Relaxed structures: Au4In7Sb

In Au4In7Sb, every Au atom was replaced by Ni, Cu or Ag. Each began in the structure of Au4In7Sb, and the atoms and the lattice relaxed within its symmetry.

Ni4In7Sb (R3m), held on the lattice of Au4In7Sb, relaxed in PBE (VASP):
{"group": "R3m", "cell": {"a": 4.726, "c": 46.808}, "sites": [["In", "3a", 0, 0, 0.065], ["In", "3a", 0, 0, 0.1872], ["In", "3a", 0, 0, 0.3111], ["In", "3a", 0, 0, 0.4386], ["In", "3a", 0, 0, 0.5612], ["In", "3a", 0, 0, 0.8127], ["In", "3a", 0, 0, 0.9351], ["Ni", "3a", 0, 0, 0.0049], ["Ni", "3a", 0, 0, 0.2503], ["Ni", "3a", 0, 0, 0.4997], ["Ni", "3a", 0, 0, 0.7461], ["Sb", "3a", 0, 0, 0.6881]]}
